BaSrGa6Al2 (Pmn21)

This crystal was built from BaGa3Al (I4mm) by making a 2 + 2 superlattice of Ba and Sr (100) planes.

VASP relaxed the cell in r2SCAN, with PBE PAW potentials (Al, Ga_d, Sr_sv, Ba_sv_GW), a 520 eV cutoff, Gaussian smearing of 0.1 eV. A copy was also relaxed with PBEsol (GPAW) and the machine-learned potential MACE-MPA-0.

Computing times, on virtual CPUs of a shared Intel Xeon server
Method | k-points | One run
r2SCAN (VASP) | 7×3×3 | not given
r2SCAN (GPAW) | 7×3×3 | 2 min on 8 CPUs
PBEsol (GPAW) | 7×3×3 | 3 min on 2 CPUs
mBEEF (VASP) | 7×3×3 | not given
MACE-MPA-0 | n/a | under 1 s on 1 CPU
One run is the wall time to compute the 20-atom cell from scratch, at fixed geometry with those k-points, plus any analysis of its bands, orbitals and charges, which differs between methods.

The density of states is a broadened average over interpolated bands, and can be 20% or more from the value at the Fermi level itself.

The crystal is orthorhombic, Pmn21 (No. 31), with a = 4.543 Å, b = 9.136 Å, c = 10.640 Å. Its sites are Al 2a (0, 0.622, 0.3749), 2a (0, 0.128, 0.3738); Ga 2a (0, 0.622, 0.6167), 2a (0, 0.128, 0.6191), 2a (0, 0.377, 0.2483), 2a (0, 0.872, 0.2491), 2a (0, 0.378, 0.7476), 2a (0, 0.871, 0.7475); Sr 2a (0, 0.625, 0.0017); Ba 2a (0, 0.125, 0.0000).

Method | Formation energy (eV/atom) | Volume per atom (Å³) | Bulk modulus (GPa) | Density of states within 0.4 eV of E_F (states/eV per atom)
r2SCAN | −0.442 | 22.08 | n/a | 0.26
PBEsol | −0.398 | 21.87 | n/a | 0.28
MACE-MPA-0 | −0.389 | 22.72 | 46 | n/a

It has no band gap in r2SCAN.

At 0 K, MACE-MPA-0 finds no imaginary vibration in a supercell of 40 atoms.